Crystal record: LuNbO4 (Pban)

This crystal was derived from ScNbO4 (Pnc2) by replacing Sc by Lu.

Method
HSE06: hybrid DFT (our DFT code), gave the structure
r2SCAN: meta-GGA DFT (our DFT code), relaxed for itself
SevenNet-0: machine-learned potential, relaxed for itself

Computing times, on virtual CPUs of a shared AMD EPYC server
Method | k-points | One run
HSE06 (our DFT code) | 3×4×3 | 80 s on 1 CPU
r2SCAN (our DFT code) | 5×6×5 | 66 s on 1 CPU
TPSS (VASP) | 5×6×5 | not given
MVS (VASP) | 5×6×5 | not given
Hartree-Fock (our DFT code) | 3×4×3 | 2.2 min on 1 CPU
SevenNet-0 | n/a | under 1 s on 1 CPU
PBEsol+DMFT (w2dynamics) | 8×6×6 | not given
One run is the wall time to compute the 12-atom cell from scratch, at fixed geometry with those k-points, plus any analysis of its bands, orbitals and charges, which differs between methods. Semilocal runs correct the energies, forces and stresses of HSE06 (our DFT code) and Hartree-Fock (our DFT code) for a coarse k-mesh, and a single run's time leaves them out. DMFT's k-points and times are for primitive cells, which can have fewer atoms, and one run covers its bands and all the iterations of its loop.

To within 0.02 Å, the relaxed crystal has the higher symmetry P4/nbm. A machine-learned potential finds that this structure, once disturbed, distorts and gains at least 9 meV per atom. In a test of crystals so near a higher symmetry, about one in twenty had stopped over 1 meV per atom short of its minimum. The HSE06 k-mesh is coarse, which can put its gap about 0.05 eV off.

Structure
The crystal is orthorhombic (Pban). Its primitive cell in extended XYZ format, in Å:
12
Lattice="5.0267 0 0 0 5.2886 0 0 0 5.2883" pbc="T T T"
O 1.292 1.006 1.244
O 3.734 4.282 1.244
O 3.734 3.651 3.888
O 1.292 1.638 3.888
O 1.292 4.282 3.255
O 3.734 1.006 3.255
O 3.734 1.638 0.611
O 1.292 3.651 0.611
Lu 0 0 4.894
Lu 0 2.644 2.249
Nb 2.513 0 2.249
Nb 2.513 2.644 4.894

Properties
Band gap (eV): HSE06 gives 5.26, r2SCAN gives 3.95
Formation energy (eV/atom): HSE06 gives −3.245, r2SCAN gives −3.419
Volume per atom (Å³): HSE06 gives 11.72, r2SCAN gives 11.69, SevenNet-0 gives 11.91
Harmonic-mean electron mass (m_e): r2SCAN gives 3.365

In HSE06 the gap is nearly direct. Hartree-Fock typically makes a semiconductor's gap 5.9 eV too wide. Hartree-Fock in our DFT code disagrees on the band gap, giving 14.17 eV. Dynamical mean-field theory (PBEsol+DMFT in w2dynamics; U = 3.1 eV and J = 0.48 eV on Nb d; a static U of 8 eV on O p; no 4f states) describes the paramagnet at 600 K. Such results depend on U and J, and a gap is typically 0.6 eV off. The paramagnet is an insulator, whose states are 1% Nb d just below the gap and 79% just above. It has a gap of about 4.8 eV and no large unscreened d moment.

Experiment
A sample of this composition has been made, with a cell that fits C2/c (Fulle et al., 2016).

Stability
At 0 K, HSE06 finds no imaginary vibration at the zone centre, though PBEsol in our DFT code finds it unstable against strain.